Relaxed structures: Pb2SSe

One point defect at a time was put into Pb2SSe: S-on-Se antisite; S interstitial. The perfect cell has 28 atoms. Its lattice was held, and the atoms relaxed.

A neutral S interstitial in Pb2SSe (R-3m), 28-atom cell, relaxed in PBE (Quantum ESPRESSO):
{"group": "P-1", "cell": {"a": 9.657, "b": 9.657, "c": 9.657, "alpha": 72.53, "beta": 72.53, "gamma": 72.53}, "sites": [["Pb", "2i", 0.0332, 0.8693, 0.3509], ["Pb", "2i", 0.1223, 0.6483, 0.9734], ["Pb", "2i", 0.1801, 0.4556, 0.6049], ["Pb", "2i", 0.2513, 0.2506, 0.2547], ["Pb", "2i", 0.3468, 0.0269, 0.8799], ["Pb", "2i", 0.3957, 0.8217, 0.5436], ["Pb", "2i", 0.4575, 0.6047, 0.1781], ["S", "2i", 0.0716, 0.9619, 0.9097], ["S", "2i", 0.1429, 0.5722, 0.2916], ["S", "2i", 0.2974, 0.14, 0.5618], ["S", "2i", 0.4361, 0.7021, 0.856], ["Se", "1h", 0.5, 0.5, 0.5], ["Se", "2i", 0.0751, 0.7682, 0.6607], ["Se", "2i", 0.22, 0.335, 0.9248], ["Se", "2i", 0.3345, 0.9307, 0.2198]]}
